Orthorhombic PbMn2N3 from first principles

PbMn2N3 was modelled from BaMn2N3 (Cmcm) by replacing Ba by Pb.

Method
Structure relaxed by r2SCAN in the program VASP. Relaxed separately: PBEsol (VASP) and the machine-learned potential PET-OMat-S.

Computing times, on virtual CPUs of a shared Intel Xeon server
Method | k-points | One run
r2SCAN (VASP) | 5×5×7 | not given
r2SCAN (GPAW) | 5×5×7 | 18 min on 8 CPUs
PBEsol (VASP) | 5×5×7 | not given
LAK (VASP) | 5×5×7 | not given
TM (VASP) | 5×5×7 | not given
PET-OMat-S | n/a | under 1 s on 1 CPU
PBEsol+DMFT (w2dynamics) | 8×6×6 | not given
One run is the wall time to compute the 12-atom cell from scratch, at fixed geometry with those k-points, plus any analysis of its bands, orbitals and charges, which differs between methods. DMFT's k-points and times are for primitive cells, which can have fewer atoms, and one run covers its bands and all the iterations of its loop.

A machine-learned potential finds that this structure, once disturbed, distorts and gains at least 67 meV per atom. The properties listed below are for a state with no moment on Mn. The formation energy's elemental references include antiferromagnetic fcc Mn. The density of states is a broadened average over interpolated bands, and can be 20% or more from the value at the Fermi level itself. The k-mesh alone can make changes of about 3% in the density of states, so its trend here is hardly resolved.

Structure
The crystal is orthorhombic (Cmcm). Its primitive cell in POSCAR format:
PbMn2N3
1.0
3.6158 -4.8184 0
3.6158 4.8184 0
0 0 4.7454
N Mn Pb
6 4 2
Direct
0.419 0.581 0.75
0.581 0.419 0.25
0.3107 0.1088 0.75
0.6893 0.8912 0.25
0.1088 0.3107 0.25
0.8912 0.6893 0.75
0.3297 0.3297 0.5
0.6703 0.6703 0.5
0.6703 0.6703 0
0.3297 0.3297 0
0.8177 0.1823 0.75
0.1823 0.8177 0.25

Properties
Property | r2SCAN | PBEsol | PET-OMat-S
Formation energy (eV/atom) | 0.165 | −0.003 | 0.026
Volume per atom (Å³) | 13.78 | 13.39 | 14.19
Density of states within 0.4 eV of E_F (states/eV per atom) | 0.55 | 0.58 | n/a

It has no band gap in r2SCAN, and the states at the Fermi level are mainly Mn d. In GPAW, r2SCAN gives a formation energy of 0.227 eV/atom. Dynamical mean-field theory (PBEsol+DMFT in w2dynamics; U = 6.8 eV and J = 0.76 eV on Mn d; a static U of 6 eV on N p) describes the paramagnet at 600 K. Such results depend on U and J, and some true Mott insulators stay metals. The paramagnet is a Fermi liquid. It has a mass enhancement of 1.4 and no large unscreened d moment.

Stability
At 0 K, PET-OMat-S finds it unstable, with imaginary vibration at the zone centre (down to 69i cm⁻¹). In r2SCAN it is unstable against its elements.